Trigonal Ti2TaNb3 from first principles

This crystal was derived from Ti2TaW3 (P3m1; itself made from W by substitution) by replacing W by Nb.

Structure relaxed by r2SCAN in our DFT code. Relaxed separately: PBEsol (our DFT code).

Computing times, on virtual CPUs of a shared AMD EPYC server
Method | k-points | One run
r2SCAN (our DFT code) | 10×10×7 | 65 s on 1 CPU
PBEsol (our DFT code) | 10×10×7 | 42 s on 1 CPU
r2SCAN+D3(BJ)+SOC (our DFT code) | 10×10×7 | 94 s on 2 CPUs
TASK (VASP) | 10×10×7 | not given
HSE06 (our DFT code) | 8×8×6 | 64 s on 6 CPUs
One run is the wall time to compute the 6-atom cell from scratch, at fixed geometry with those k-points, plus any analysis of its bands, orbitals and charges, which differs between methods.

The plasma energy is the unscreened one, from the bands' slopes on the Fermi surface, which was sampled on a fine grid of its own, and not on the k-mesh. It is not the plasmon's energy, which is shifted by transitions between bands. Among metals that have been measured, Drude fits to optical data mostly come within 10% of such values for simple and noble metals. They are up to about 40% lower for transition metals and their compounds, and lower still for strongly correlated ones. The mean over directions is a root mean square. Spin-orbit coupling can matter with Ta: in tests on metals with 5d elements, it lowered the plasma energy by 5% typically and 17% at most. The resistivity is only the part that phonons cause in a perfect, ordered crystal, by the Boltzmann equation with harmonic phonons and no thermal expansion. In tests, half of 74 compounds measured 1.1 to 2 times r2SCAN's value, or 1.2 to 2.1 times PBEsol's, in part from their defects. A quarter measured more, carbides often several times as much, and a few about a third less than was computed. Spin-orbit coupling is left out, and can matter with Ta: in tests with Ta, W, Re, Ir and Pt, leaving it out put the resistivity 4 to 36% low. With a mean free path under about 3 nm a real metal's resistivity begins to saturate. That is left out, and may be why PBEsol puts titanium's and vanadium's about 25% high. The mean over directions is the inverse of the mean conductivity, and is near a polycrystal's value.

The crystal is trigonal (P3m1). Its primitive cell in extended XYZ format, in Å:
6
Lattice="4.6341 0 0 -2.317 4.0132 0 0 0 5.7093" pbc="T T T"
Ti 0 2.675 0.934
Ti 0 2.675 3.758
Ta 2.317 1.338 2.021
Nb 0 0 5.641
Nb 0 0 2.763
Nb 2.317 1.338 4.864

Method | Formation energy (eV/atom) | Volume per atom (Å³) | Resistivity from phonons at 300 K (mean over directions), in μΩ cm | Drude plasma energy (mean over directions), in eV
r2SCAN | 0.017 | 17.70 | n/a | 4.82
PBEsol | 0.012 | 17.19 | 58.3 | 4.95

It has no band gap in r2SCAN, and the states at the Fermi level are mainly Nb d and Ti d. It has none in HSE06 either.

At 0 K, r2SCAN finds an imaginary vibration in a supercell of 108 atoms, which may only come from too few k-points, though PBEsol finds no imaginary vibration in a supercell of 108 atoms.